Crystal record: ZnCd3Cl6Br2 (P3m1)

ZnCd3Cl6Br2 was built from Mg2Cl3Br (P3m1; itself made from MgCl2 by substitution) by replacing Mg by Cd, then replacing 25% of the Cd by Zn in an ordered pattern. Its cell repeats the parent's along one axis only, so it is a superlattice, whose gap and energy can be far from those of a well-mixed alloy.

Method
The geometry is from PBE+D3(BJ) (our DFT code, 420 eV cutoff) under symmetry constraints. Single-point runs followed with the hybrid HSE06@PBE (GPAW). Values from the machine-learned potential PET-MAD-S 1.6+D3(BJ) follow a separate relaxation.

The formation energy's elemental references include the Br2 molecule.

Properties
Band gap (eV): PBE+D3(BJ) gives 2.87, HSE06@PBE gives 3.98
Formation energy (eV/atom): PBE+D3(BJ) gives −1.154, PET-MAD-S 1.6+D3(BJ) gives −1.351
Volume per atom (Å³): PBE+D3(BJ) gives 25.09, PET-MAD-S 1.6+D3(BJ) gives 24.69
Bulk modulus (GPa): PBE+D3(BJ) gives 20, PET-MAD-S 1.6+D3(BJ) gives 24

In PBE+D3(BJ) the gap is direct in this ordered cell; the valence edge is mainly Br p.

Stability
At 0 K, PBE+D3(BJ) finds a vibration that is very soft or unstable.

Structure
The crystal is trigonal (P3m1). Its primitive cell in extended XYZ format, in Å:
12
Lattice="1.908 -3.3047 0 -3.8159 0 0 0 0 -23.873" pbc="T T T"
Zn -1.908 -1.102 -11.836
Cd -1.908 -1.102 -23.761
Cd -1.908 -1.102 -6.115
Cd -1.908 -1.102 -17.858
Cl 0 -2.203 -10.554
Cl 0 -2.203 -22.288
Cl 0 0 -7.574
Cl 0 0 -19.317
Cl 0 -2.203 -4.647
Cl 0 -2.203 -16.39
Br 0 0 -1.548
Br 0 0 -13.285

Computing times, on virtual CPUs of a shared Intel Xeon (Granite Rapids) server
Method | k-points | One run
PBE+D3(BJ) (our DFT code) | 8×8×1 | 89 s on 1 CPU
HSE06@PBE (GPAW) | 4×4×1 | not given
PET-MAD-S 1.6+D3(BJ) | n/a | under 1 s on 1 CPU
One run is the wall time to compute the 12-atom cell from scratch, at fixed geometry with those k-points, plus any analysis of its bands, orbitals and charges, which differs between methods.